Relaxed structures: RuNiAl2

A uniaxial stress strained RuNiAl2 along [001]. Positive strain is tensile. The atoms and the rest of the lattice relaxed, so that the only stress is the imposed one.

RuNiAl2 (P4/mmm), +1.2% uniaxial strain along [001], relaxed in LDA (GPAW):
{"group": "P4/mmm", "cell": {"a": 2.938, "c": 5.691}, "sites": [["Al", "2g", 0, 0, 0.2476], ["Ni", "1c", 0.5, 0.5, 0], ["Ru", "1d", 0.5, 0.5, 0.5]]}

RuNiAl2 (P4/mmm), +2.4% uniaxial strain along [001], relaxed in LDA (GPAW):
{"group": "P4/mmm", "cell": {"a": 2.928, "c": 5.759}, "sites": [["Al", "2g", 0, 0, 0.2474], ["Ni", "1c", 0.5, 0.5, 0], ["Ru", "1d", 0.5, 0.5, 0.5]]}

RuNiAl2 (P4/mmm), +3.6% uniaxial strain along [001], relaxed in LDA (GPAW):
{"group": "P4/mmm", "cell": {"a": 2.917, "c": 5.826}, "sites": [["Al", "2g", 0, 0, 0.2472], ["Ni", "1c", 0.5, 0.5, 0], ["Ru", "1d", 0.5, 0.5, 0.5]]}

RuNiAl2 (P4/mmm), +3.6% uniaxial strain along [001], other dimensions held, relaxed in LDA (GPAW):
{"group": "P4/mmm", "cell": {"a": 2.948, "c": 5.826}, "sites": [["Al", "2g", 0, 0, 0.2485], ["Ni", "1c", 0.5, 0.5, 0], ["Ru", "1d", 0.5, 0.5, 0.5]]}
